Relaxed structures: YbBr2

In YbBr2, every Br atom was replaced by Cl or I. Each began in the structure of YbBr2, and the atoms and the lattice relaxed within its symmetry.

YbBr2 (Pnnm), relaxed in r2SCAN+D4 (VASP):
{"group": "Pnnm", "cell": {"a": 6.463, "b": 6.819, "c": 4.233}, "sites": [["Br", "4g", 0.2401, 0.8389, 0.5], ["Yb", "2a", 0, 0, 0]]}

YbBr2 (Pnnm), relaxed in MS-PBEl (VASP):
{"group": "Pnnm", "cell": {"a": 6.732, "b": 6.911, "c": 4.338}, "sites": [["Br", "4g", 0.2139, 0.8182, 0.5], ["Yb", "2a", 0, 0, 0]]}

YbBr2 (Pnnm), relaxed in SOGGA11-X (VASP):
{"group": "Pnnm", "cell": {"a": 6.529, "b": 6.904, "c": 4.313}, "sites": [["Br", "4g", 0.2375, 0.8379, 0.5], ["Yb", "2a", 0, 0, 0]]}

YbCl2 (Pnnm), relaxed in HSE06 (VASP):
{"group": "Pnnm", "cell": {"a": 6.262, "b": 6.416, "c": 4.116}, "sites": [["Cl", "4g", 0.2158, 0.8215, 0.5], ["Yb", "2a", 0, 0, 0]]}

YbCl2 (Pnnm), relaxed in PBEsol (VASP):
{"group": "Pnnm", "cell": {"a": 6.105, "b": 6.327, "c": 4.041}, "sites": [["Cl", "4g", 0.2312, 0.8351, 0.5], ["Yb", "2a", 0, 0, 0]]}

YbCl2 (Pnnm), relaxed in r2SCAN (VASP):
{"group": "Pnnm", "cell": {"a": 6.148, "b": 6.391, "c": 4.06}, "sites": [["Cl", "4g", 0.23, 0.8327, 0.5], ["Yb", "2a", 0, 0, 0]]}

YbCl2 (Pnnm), relaxed in r2SCAN+D4 (VASP):
{"group": "Pnnm", "cell": {"a": 6.102, "b": 6.374, "c": 4.043}, "sites": [["Cl", "4g", 0.2351, 0.837, 0.5], ["Yb", "2a", 0, 0, 0]]}

YbCl2 (Pnnm), relaxed in MS-PBEl (VASP):
{"group": "Pnnm", "cell": {"a": 6.369, "b": 6.442, "c": 4.134}, "sites": [["Cl", "4g", 0.2046, 0.811, 0.5], ["Yb", "2a", 0, 0, 0]]}

YbI2 (Pnnm), unstable to distortion according to a learned potential, relaxed in r2SCAN+D4 (VASP):
{"group": "Pnnm", "cell": {"a": 7.023, "b": 7.482, "c": 4.52}, "sites": [["I", "4g", 0.2445, 0.8394, 0.5], ["Yb", "2a", 0, 0, 0]]}

YbI2 (Pnnm), unstable to distortion according to a learned potential, relaxed in MS-PBEl (VASP):
{"group": "Pnnm", "cell": {"a": 7.273, "b": 7.592, "c": 4.65}, "sites": [["I", "4g", 0.2251, 0.8273, 0.5], ["Yb", "2a", 0, 0, 0]]}

YbI2 (Pnnm), unstable to distortion according to a learned potential, relaxed in SOGGA11-X (VASP):
{"group": "Pnnm", "cell": {"a": 7.125, "b": 7.578, "c": 4.62}, "sites": [["I", "4g", 0.2391, 0.8374, 0.5], ["Yb", "2a", 0, 0, 0]]}

YbCl2 (Pnnm), held on the lattice of YbBr2, relaxed in HSE06 (VASP):
{"group": "Pnnm", "cell": {"a": 6.603, "b": 6.863, "c": 4.317}, "sites": [["Cl", "4g", 0.1918, 0.811, 0.5], ["Yb", "2a", 0, 0, 0]]}

YbCl2 (Pnnm), held on the lattice of YbBr2, relaxed in PBEsol (VASP):
{"group": "Pnnm", "cell": {"a": 6.443, "b": 6.767, "c": 4.223}, "sites": [["Cl", "4g", 0.1944, 0.8094, 0.5], ["Yb", "2a", 0, 0, 0]]}

YbCl2 (Pnnm), held on the lattice of YbBr2, relaxed in r2SCAN (VASP):
{"group": "Pnnm", "cell": {"a": 6.514, "b": 6.839, "c": 4.254}, "sites": [["Cl", "4g", 0.1947, 0.8097, 0.5], ["Yb", "2a", 0, 0, 0]]}

YbCl2 (Pnnm), held on the lattice of YbBr2, relaxed in r2SCAN+D4 (VASP):
{"group": "Pnnm", "cell": {"a": 6.465, "b": 6.819, "c": 4.234}, "sites": [["Cl", "4g", 0.1966, 0.81, 0.5], ["Yb", "2a", 0, 0, 0]]}

YbCl2 (Pnnm), held on the lattice of YbBr2, relaxed in MS-PBEl (VASP):
{"group": "Pnnm", "cell": {"a": 6.74, "b": 6.906, "c": 4.338}, "sites": [["Cl", "4g", 0.1893, 0.8126, 0.5], ["Yb", "2a", 0, 0, 0]]}
